Relaxed structures: MnO

Biaxial strain was applied to MnO in the (001) plane. Positive strain is tensile. The atoms and the rest of the lattice relaxed, so that the only stress is the imposed one.

MnO (Cmc21), spin-polarized, relaxed in HSE06 (our DFT code):
{"group": "Cmc2_1", "cell": {"a": 3.407, "b": 5.725, "c": 5.41}, "sites": [["Mn", "4a", 0, 0.323, 0.007], ["O", "4a", 0, 0.3387, 0.6285]]}

MnO (Cmc21), spin-polarized, relaxed in r2SCAN (our DFT code):
{"group": "Cmc2_1", "cell": {"a": 3.375, "b": 5.6, "c": 5.435}, "sites": [["Mn", "4a", 0, 0.3188, 0.0039], ["O", "4a", 0, 0.3405, 0.6316]]}

MnO (Cmc21), spin-polarized, relaxed in LDA+U (VASP):
{"group": "Cmc2_1", "cell": {"a": 3.368, "b": 5.64, "c": 5.355}, "sites": [["Mn", "4a", 0, 0.322, 0.0067], ["O", "4a", 0, 0.3391, 0.6288]]}

MnO (Cmc21), spin-polarized, relaxed in r2SCAN+rVV10 (our DFT code):
{"group": "Cmc2_1", "cell": {"a": 3.37, "b": 5.555, "c": 5.424}, "sites": [["Mn", "4a", 0, 0.3166, 0.4965], ["O", "4a", 0, 0.3411, 0.868]]}

MnO (Cmc21), spin-polarized, relaxed in r2SCAN0 (our DFT code):
{"group": "Cmc2_1", "cell": {"a": 3.401, "b": 5.744, "c": 5.381}, "sites": [["Mn", "4a", 0, 0.3248, 0.0081], ["O", "4a", 0, 0.3377, 0.6274]]}

MnO (Cmc21), -1% biaxial strain in the (001) plane, spin-polarized, relaxed in HSE06 (our DFT code):
{"group": "Cmc2_1", "cell": {"a": 3.373, "b": 5.669, "c": 5.469}, "sites": [["Mn", "4a", 0, 0.3228, 0.0045], ["O", "4a", 0, 0.3387, 0.631]]}

MnO (Cmc21), -1% biaxial strain in the (001) plane, spin-polarized, relaxed in PBEsol (our DFT code) (doubtful: it relaxed to a cell whose proportions differ from the given one's by over 8%):
{"group": "Cmc2_1", "cell": {"a": 3.274, "b": 5.246, "c": 5.524}, "sites": [["Mn", "4a", 0, 0.3154, 0.5043], ["O", "4a", 0, 0.3376, 0.8602]]}

MnO (Cmc21), -1% biaxial strain in the (001) plane, spin-polarized, relaxed in r2SCAN (our DFT code):
{"group": "Cmc2_1", "cell": {"a": 3.341, "b": 5.544, "c": 5.495}, "sites": [["Mn", "4a", 0, 0.3192, 0.4986], ["O", "4a", 0, 0.3402, 0.8659]]}

MnO (Cmc21), -1% biaxial strain in the (001) plane, spin-polarized, relaxed in LDA+U (VASP):
{"group": "Cmc2_1", "cell": {"a": 3.334, "b": 5.584, "c": 5.421}, "sites": [["Mn", "4a", 0, 0.322, 0.4962], ["O", "4a", 0, 0.3392, 0.8683]]}

MnO (Cmc21), -1% biaxial strain in the (001) plane, spin-polarized, relaxed in r2SCAN+rVV10 (our DFT code):
{"group": "Cmc2_1", "cell": {"a": 3.334, "b": 5.497, "c": 5.487}, "sites": [["Mn", "4a", 0, 0.3171, 0.4993], ["O", "4a", 0, 0.3408, 0.8652]]}

MnO (Cmc21), -1% biaxial strain in the (001) plane, spin-polarized, relaxed in r2SCAN0 (our DFT code):
{"group": "Cmc2_1", "cell": {"a": 3.367, "b": 5.689, "c": 5.444}, "sites": [["Mn", "4a", 0, 0.3247, 0.0053], ["O", "4a", 0, 0.3379, 0.6302]]}

MnO (Cmc21), -2% biaxial strain in the (001) plane, spin-polarized, relaxed in HSE06 (our DFT code):
{"group": "Cmc2_1", "cell": {"a": 3.339, "b": 5.612, "c": 5.526}, "sites": [["Mn", "4a", 0, 0.323, 0.002], ["O", "4a", 0, 0.3386, 0.6335]]}

MnO (Cmc21), -2% biaxial strain in the (001) plane, spin-polarized, relaxed in PBEsol (our DFT code) (doubtful: it relaxed to a cell whose proportions differ from the given one's by over 8%):
{"group": "Cmc2_1", "cell": {"a": 3.241, "b": 5.193, "c": 5.581}, "sites": [["Mn", "4a", 0, 0.3178, 0.9934], ["O", "4a", 0, 0.3355, 0.6421]]}

MnO (Cmc21), -2% biaxial strain in the (001) plane, spin-polarized, relaxed in r2SCAN (our DFT code):
{"group": "Cmc2_1", "cell": {"a": 3.307, "b": 5.488, "c": 5.553}, "sites": [["Mn", "4a", 0, 0.3198, 0.9989], ["O", "4a", 0, 0.3396, 0.6366]]}

MnO (Cmc21), -2% biaxial strain in the (001) plane, spin-polarized, relaxed in LDA+U (VASP):
{"group": "Cmc2_1", "cell": {"a": 3.3, "b": 5.528, "c": 5.484}, "sites": [["Mn", "4a", 0, 0.3222, 0.0012], ["O", "4a", 0, 0.339, 0.6343]]}

MnO (Cmc21), -2% biaxial strain in the (001) plane, spin-polarized, relaxed in r2SCAN+rVV10 (our DFT code):
{"group": "Cmc2_1", "cell": {"a": 3.301, "b": 5.441, "c": 5.547}, "sites": [["Mn", "4a", 0, 0.3179, 0.9982], ["O", "4a", 0, 0.3402, 0.6373]]}

MnO (Cmc21), -2% biaxial strain in the (001) plane, spin-polarized, relaxed in r2SCAN0 (our DFT code):
{"group": "Cmc2_1", "cell": {"a": 3.333, "b": 5.631, "c": 5.505}, "sites": [["Mn", "4a", 0, 0.3247, 0.0027], ["O", "4a", 0, 0.3379, 0.6328]]}

MnO (Cmc21), -3% biaxial strain in the (001) plane, spin-polarized, relaxed in HSE06 (our DFT code):
{"group": "Cmc2_1", "cell": {"a": 3.305, "b": 5.554, "c": 5.581}, "sites": [["Mn", "4a", 0, 0.3231, 0.5003], ["O", "4a", 0, 0.3385, 0.8642]]}

MnO (Cmc21), -3% biaxial strain in the (001) plane, spin-polarized, relaxed in PBEsol (our DFT code) (doubtful: it relaxed to a cell whose proportions differ from the given one's by over 8%):
{"group": "Cmc2_1", "cell": {"a": 3.207, "b": 5.14, "c": 5.637}, "sites": [["Mn", "4a", 0, 0.3204, 0.9913], ["O", "4a", 0, 0.3332, 0.6442]]}

MnO (Cmc21), -3% biaxial strain in the (001) plane, spin-polarized, relaxed in r2SCAN (our DFT code):
{"group": "Cmc2_1", "cell": {"a": 3.274, "b": 5.432, "c": 5.61}, "sites": [["Mn", "4a", 0, 0.3207, 0.9966], ["O", "4a", 0, 0.3388, 0.6389]]}

MnO (Cmc21), -3% biaxial strain in the (001) plane, spin-polarized, relaxed in LDA+U (VASP):
{"group": "Cmc2_1", "cell": {"a": 3.267, "b": 5.471, "c": 5.544}, "sites": [["Mn", "4a", 0, 0.3228, 0.9987], ["O", "4a", 0, 0.3385, 0.6368]]}

MnO (Cmc21), -3% biaxial strain in the (001) plane, spin-polarized, relaxed in r2SCAN+rVV10 (our DFT code):
{"group": "Cmc2_1", "cell": {"a": 3.267, "b": 5.386, "c": 5.607}, "sites": [["Mn", "4a", 0, 0.3189, 0.9958], ["O", "4a", 0, 0.3392, 0.6397]]}

MnO (Cmc21), -3% biaxial strain in the (001) plane, spin-polarized, relaxed in r2SCAN0 (our DFT code):
{"group": "Cmc2_1", "cell": {"a": 3.299, "b": 5.574, "c": 5.562}, "sites": [["Mn", "4a", 0, 0.3247, 0.4998], ["O", "4a", 0, 0.3379, 0.8647]]}

MnO (Cmc21), -3% biaxial strain in the (001) plane, other dimensions held, spin-polarized, relaxed in HSE06 (our DFT code):
{"group": "Cmc2_1", "cell": {"a": 3.305, "b": 5.554, "c": 5.408}, "sites": [["Mn", "4a", 0, 0.3162, 0.4973], ["O", "4a", 0, 0.3449, 0.8672]]}

MnO (Cmc21), -3% biaxial strain in the (001) plane, other dimensions held, spin-polarized, relaxed in PBEsol (our DFT code) (doubtful: it relaxed to a cell whose proportions differ from the given one's by over 8%):
{"group": "Cmc2_1", "cell": {"a": 3.207, "b": 5.14, "c": 5.463}, "sites": [["Mn", "4a", 0, 0.3114, 0.9939], ["O", "4a", 0, 0.3407, 0.6416]]}

MnO (Cmc21), -3% biaxial strain in the (001) plane, other dimensions held, spin-polarized, relaxed in r2SCAN (our DFT code):
{"group": "Cmc2_1", "cell": {"a": 3.274, "b": 5.432, "c": 5.434}, "sites": [["Mn", "4a", 0, 0.3125, 0.5006], ["O", "4a", 0, 0.3462, 0.8639]]}

MnO (Cmc21), -3% biaxial strain in the (001) plane, other dimensions held, spin-polarized, relaxed in LDA+U (VASP):
{"group": "Cmc2_1", "cell": {"a": 3.267, "b": 5.471, "c": 5.355}, "sites": [["Mn", "4a", 0, 0.3158, 0.4979], ["O", "4a", 0, 0.345, 0.8666]]}

MnO (Cmc21), -3% biaxial strain in the (001) plane, other dimensions held, spin-polarized, relaxed in r2SCAN+rVV10 (our DFT code):
{"group": "Cmc2_1", "cell": {"a": 3.267, "b": 5.386, "c": 5.426}, "sites": [["Mn", "4a", 0, 0.3102, 0.5013], ["O", "4a", 0, 0.3472, 0.8632]]}

MnO (Cmc21), -3% biaxial strain in the (001) plane, other dimensions held, spin-polarized, relaxed in r2SCAN0 (our DFT code):
{"group": "Cmc2_1", "cell": {"a": 3.299, "b": 5.574, "c": 5.38}, "sites": [["Mn", "4a", 0, 0.3193, 0.4962], ["O", "4a", 0, 0.343, 0.8683]]}
